Relaxed structures: Ga2AlP2Sb

Biaxial strain was applied to Ga2AlP2Sb in the (001) plane. Positive strain is tensile. Indices refer to the conventional cell of the ordered crystal (Imm2). On the tetragonal axes of the simpler crystal in which Al and Ga aren't told apart, (001) is of the type {001}. The atoms and the rest of the lattice relaxed, so that the only stress is the imposed one.

Ga2AlP2Sb (Imm2), -0.75% biaxial strain in the (001) plane, relaxed in PBEsol:
{"group": "Imm2", "cell": {"a": 3.981, "b": 3.983, "c": 17.146}, "sites": [["Al", "2a", 0, 0, 0.3461], ["Ga", "2a", 0, 0, 0.0005], ["Ga", "2a", 0, 0, 0.654], ["P", "2b", 0, 0.5, 0.0773], ["P", "2b", 0, 0.5, 0.4231], ["Sb", "2b", 0, 0.5, 0.7491]]}

Ga2AlP2Sb (Imm2), -1.5% biaxial strain in the (001) plane, relaxed in PBEsol:
{"group": "Imm2", "cell": {"a": 3.95, "b": 3.952, "c": 17.264}, "sites": [["Al", "2a", 0, 0, 0.346], ["Ga", "2a", 0, 0, 0.0005], ["Ga", "2a", 0, 0, 0.654], ["P", "2b", 0, 0.5, 0.0774], ["P", "2b", 0, 0.5, 0.4231], ["Sb", "2b", 0, 0.5, 0.749]]}

Ga2AlP2Sb (Imm2), -2.25% biaxial strain in the (001) plane, relaxed in PBEsol:
{"group": "Imm2", "cell": {"a": 3.92, "b": 3.922, "c": 17.38}, "sites": [["Al", "2b", 0, 0.5, 0.3459], ["Ga", "2b", 0, 0.5, 0.0006], ["Ga", "2b", 0, 0.5, 0.654], ["P", "2a", 0, 0, 0.0775], ["P", "2a", 0, 0, 0.4231], ["Sb", "2a", 0, 0, 0.749]]}

Ga2AlP2Sb (Imm2), -2.25% biaxial strain in the (001) plane, other dimensions held, relaxed in PBEsol:
{"group": "Imm2", "cell": {"a": 3.92, "b": 3.922, "c": 17.026}, "sites": [["Al", "2a", 0, 0, 0.3462], ["Ga", "2a", 0, 0, 0.0006], ["Ga", "2a", 0, 0, 0.6538], ["P", "2b", 0, 0.5, 0.0773], ["P", "2b", 0, 0.5, 0.4232], ["Sb", "2b", 0, 0.5, 0.749]]}
